Relaxed structures: YScIn2N4

Biaxial strain was applied to YScIn2N4 in the (001) plane. Positive strain is tensile. Indices refer to the conventional cell of the ordered crystal (Pm). The atoms and the rest of the lattice relaxed, so that the only stress is the imposed one.

YScIn2N4 (Pm), -1.5% biaxial strain in the (001) plane, relaxed in r2SCAN (VASP):
{"group": "Pm", "cell": {"a": 5.645, "b": 3.289, "c": 10.999, "beta": 99.41}, "sites": [["In", "1a", 0.2551, 0, 0.7538], ["In", "1a", 0.7477, 0, 0.2486], ["In", "1b", 0.247, 0.5, 0.2461], ["In", "1b", 0.9968, 0.5, 0.5033], ["N", "1a", 0.1137, 0, 0.3723], ["N", "1a", 0.3843, 0, 0.1194], ["N", "1a", 0.6301, 0, 0.8758], ["N", "1a", 0.8714, 0, 0.6316], ["N", "1b", 0.1292, 0.5, 0.875], ["N", "1b", 0.3803, 0.5, 0.6298], ["N", "1b", 0.6227, 0.5, 0.371], ["N", "1b", 0.8672, 0.5, 0.124], ["Sc", "1b", 0.5041, 0.5, 0.9996], ["Sc", "1b", 0.7521, 0.5, 0.7511], ["Y", "1a", 0.0031, 0, 0.0005], ["Y", "1a", 0.495, 0, 0.4983]]}

YScIn2N4 (Pm), -1.5% biaxial strain in the (001) plane, relaxed in PBEsol (VASP):
{"group": "Pm", "cell": {"a": 5.614, "b": 3.275, "c": 10.932, "beta": 99.31}, "sites": [["In", "1a", 0.256, 0, 0.7544], ["In", "1a", 0.7475, 0, 0.2484], ["In", "1b", 0.2466, 0.5, 0.2453], ["In", "1b", 0.9965, 0.5, 0.504], ["N", "1a", 0.1133, 0, 0.3723], ["N", "1a", 0.3846, 0, 0.1182], ["N", "1a", 0.6319, 0, 0.8762], ["N", "1a", 0.8697, 0, 0.6321], ["N", "1b", 0.1291, 0.5, 0.8757], ["N", "1b", 0.3819, 0.5, 0.6298], ["N", "1b", 0.6219, 0.5, 0.3712], ["N", "1b", 0.8665, 0.5, 0.123], ["Sc", "1b", 0.5047, 0.5, 0.9995], ["Sc", "1b", 0.7522, 0.5, 0.7513], ["Y", "1a", 0.0034, 0, 0.0005], ["Y", "1a", 0.4944, 0, 0.4981]]}

YScIn2N4 (Pm), +1.5% biaxial strain in the (001) plane, relaxed in r2SCAN (VASP):
{"group": "Pm", "cell": {"a": 5.817, "b": 3.389, "c": 10.84, "beta": 99.81}, "sites": [["In", "1a", 0.2568, 0, 0.7543], ["In", "1a", 0.7473, 0, 0.2485], ["In", "1b", 0.2466, 0.5, 0.246], ["In", "1b", 0.9962, 0.5, 0.5036], ["N", "1a", 0.1118, 0, 0.3727], ["N", "1a", 0.3843, 0, 0.1194], ["N", "1a", 0.6314, 0, 0.8762], ["N", "1a", 0.8706, 0, 0.6313], ["N", "1b", 0.1306, 0.5, 0.8753], ["N", "1b", 0.3815, 0.5, 0.6298], ["N", "1b", 0.6207, 0.5, 0.371], ["N", "1b", 0.8677, 0.5, 0.1234], ["Sc", "1b", 0.5051, 0.5, 0], ["Sc", "1b", 0.7522, 0.5, 0.7505], ["Y", "1a", 0.0038, 0, 0.0004], ["Y", "1a", 0.4934, 0, 0.4976]]}

YScIn2N4 (Pm), +1.5% biaxial strain in the (001) plane, relaxed in PBEsol (VASP):
{"group": "Pm", "cell": {"a": 5.785, "b": 3.374, "c": 10.76, "beta": 99.71}, "sites": [["In", "1a", 0.2583, 0, 0.7552], ["In", "1a", 0.7469, 0, 0.2483], ["In", "1b", 0.2461, 0.5, 0.2452], ["In", "1b", 0.9957, 0.5, 0.5044], ["N", "1a", 0.1109, 0, 0.3729], ["N", "1a", 0.3845, 0, 0.1181], ["N", "1a", 0.6333, 0, 0.8768], ["N", "1a", 0.8686, 0, 0.6318], ["N", "1b", 0.1306, 0.5, 0.8759], ["N", "1b", 0.3834, 0.5, 0.63], ["N", "1b", 0.6193, 0.5, 0.3711], ["N", "1b", 0.8672, 0.5, 0.1224], ["Sc", "1b", 0.5061, 0.5, 0], ["Sc", "1b", 0.7524, 0.5, 0.7504], ["Y", "1a", 0.0043, 0, 0.0003], ["Y", "1a", 0.4924, 0, 0.4973]]}

YScIn2N4 (Pm), +3% biaxial strain in the (001) plane, relaxed in r2SCAN (VASP):
{"group": "Pm", "cell": {"a": 5.903, "b": 3.439, "c": 10.762, "beta": 100.03}, "sites": [["In", "1a", 0.2579, 0, 0.7547], ["In", "1a", 0.7472, 0, 0.2485], ["In", "1b", 0.2464, 0.5, 0.2458], ["In", "1b", 0.996, 0.5, 0.5038], ["N", "1a", 0.1108, 0, 0.373], ["N", "1a", 0.3843, 0, 0.1193], ["N", "1a", 0.6318, 0, 0.8764], ["N", "1a", 0.8701, 0, 0.6312], ["N", "1b", 0.1314, 0.5, 0.8756], ["N", "1b", 0.3823, 0.5, 0.6298], ["N", "1b", 0.6195, 0.5, 0.371], ["N", "1b", 0.868, 0.5, 0.1231], ["Sc", "1b", 0.5056, 0.5, 0.0001], ["Sc", "1b", 0.752, 0.5, 0.75], ["Y", "1a", 0.004, 0, 0.0003], ["Y", "1a", 0.4926, 0, 0.4972]]}

YScIn2N4 (Pm), +3% biaxial strain in the (001) plane, relaxed in PBEsol (VASP):
{"group": "Pm", "cell": {"a": 5.871, "b": 3.424, "c": 10.676, "beta": 99.93}, "sites": [["In", "1a", 0.2598, 0, 0.7557], ["In", "1a", 0.7467, 0, 0.2483], ["In", "1b", 0.2459, 0.5, 0.2449], ["In", "1b", 0.9955, 0.5, 0.5047], ["N", "1a", 0.1097, 0, 0.3733], ["N", "1a", 0.3844, 0, 0.118], ["N", "1a", 0.6338, 0, 0.8772], ["N", "1a", 0.8677, 0, 0.6318], ["N", "1b", 0.1315, 0.5, 0.8761], ["N", "1b", 0.3844, 0.5, 0.6301], ["N", "1b", 0.6179, 0.5, 0.3711], ["N", "1b", 0.8677, 0.5, 0.1221], ["Sc", "1b", 0.5069, 0.5, 0.0002], ["Sc", "1b", 0.7522, 0.5, 0.7498], ["Y", "1a", 0.0046, 0, 0], ["Y", "1a", 0.4914, 0, 0.4968]]}

YScIn2N4 (Pm), +3% biaxial strain in the (001) plane, other dimensions held, relaxed in r2SCAN (VASP):
{"group": "Pm", "cell": {"a": 5.903, "b": 3.439, "c": 10.928, "beta": 99.88}, "sites": [["In", "1a", 0.2578, 0, 0.7547], ["In", "1a", 0.7472, 0, 0.2486], ["In", "1b", 0.2464, 0.5, 0.2458], ["In", "1b", 0.9958, 0.5, 0.5038], ["N", "1a", 0.1105, 0, 0.3731], ["N", "1a", 0.3846, 0, 0.1191], ["N", "1a", 0.6322, 0, 0.8764], ["N", "1a", 0.8698, 0, 0.6311], ["N", "1b", 0.1314, 0.5, 0.8756], ["N", "1b", 0.3825, 0.5, 0.6298], ["N", "1b", 0.6187, 0.5, 0.3709], ["N", "1b", 0.8685, 0.5, 0.1232], ["Sc", "1b", 0.5059, 0.5, 0.0003], ["Sc", "1b", 0.7517, 0.5, 0.7501], ["Y", "1a", 0.0042, 0, 0.0001], ["Y", "1a", 0.4927, 0, 0.4974]]}

YScIn2N4 (Pm), +3% biaxial strain in the (001) plane, other dimensions held, relaxed in PBEsol (VASP):
{"group": "Pm", "cell": {"a": 5.871, "b": 3.424, "c": 10.854, "beta": 99.78}, "sites": [["In", "1a", 0.2596, 0, 0.7557], ["In", "1a", 0.7468, 0, 0.2484], ["In", "1b", 0.2459, 0.5, 0.2449], ["In", "1b", 0.9952, 0.5, 0.5046], ["N", "1a", 0.1093, 0, 0.3734], ["N", "1a", 0.3848, 0, 0.1178], ["N", "1a", 0.6343, 0, 0.877], ["N", "1a", 0.8674, 0, 0.6316], ["N", "1b", 0.1317, 0.5, 0.8762], ["N", "1b", 0.3847, 0.5, 0.6301], ["N", "1b", 0.6168, 0.5, 0.3709], ["N", "1b", 0.8683, 0.5, 0.1222], ["Sc", "1b", 0.5073, 0.5, 0.0005], ["Sc", "1b", 0.7517, 0.5, 0.7499], ["Y", "1a", 0.0049, 0, 0.9998], ["Y", "1a", 0.4915, 0, 0.497]]}
